Tetragonal CsNa2SbSe4 from first principles

The starting structure is a calculated one from the Alexandria database (agm004774264).

We optimised the atoms and lattice with plane-wave r2SCAN in our DFT code, keeping the symmetry. We then ran the hybrid HSE06 (VASP) on the result. For comparison we relaxed it with PBEsol (our DFT code).

Computing times, on virtual CPUs of a shared Intel Xeon server
Method | k-points | One run
r2SCAN (our DFT code) | 4×4×4 | 87 s on 1 CPU
PBEsol (our DFT code) | 4×4×4 | 59 s on 1 CPU
r2SCAN+SOC (our DFT code) | 4×4×4 | 2.3 min on 2 CPUs
HSE06 (VASP) | 3×3×3 | not given
DD-r2SCANH (VASP) | 3×3×3 | not given
One run is the wall time to compute the 8-atom cell from scratch, at fixed geometry with those k-points, plus any analysis of its bands, orbitals and charges, which differs between methods. One run of DD-r2SCANH (VASP) leaves out the run for its permittivity.

Spin-orbit coupling is left out of the properties listed below, though the crystal holds Sb.

data_CsNa2SbSe4
_symmetry_space_group_name_H-M 'I-42m'
_symmetry_Int_Tables_number 121
_cell_length_a 7.693
_cell_length_b 7.693
_cell_length_c 9.179
_cell_angle_alpha 90
_cell_angle_beta 90
_cell_angle_gamma 90
loop_
_atom_site_label
_atom_site_fract_x
_atom_site_fract_y
_atom_site_fract_z
Na1 0 0.5 0.25
Se1 0.1887 0.1887 0.347
Sb1 0 0 0.5
Cs1 0 0 0

Sb has 4 Se at 2.49 Å.

Property | r2SCAN | HSE06 | PBEsol
Band gap (eV) | 1.99 | 2.64 | 1.53
Formation energy (eV/atom) | −0.954 | n/a | −0.755
Volume per atom (Å³) | 33.95 | n/a | 32.87
Mean static permittivity | 7.2 | n/a | 8.3
Bulk modulus (GPa) | n/a | n/a | 18
Harmonic-mean electron mass (m_e) | 0.814 | n/a | 0.720

In r2SCAN the gap is direct; the valence edge is mainly Se p; the conduction edge is mainly Se p and Sb s. SOGGA11 in the program VASP disagrees on the harmonic-mean electron mass, giving 1.454 m_e. The hybrid DD-r2SCANH in the program VASP disagrees on the band gap, giving 3.50 eV.

At 0 K, r2SCAN finds no imaginary vibration at the zone centre, though the machine-learned potential PET-OMat-S finds a vibration that is very soft or unstable.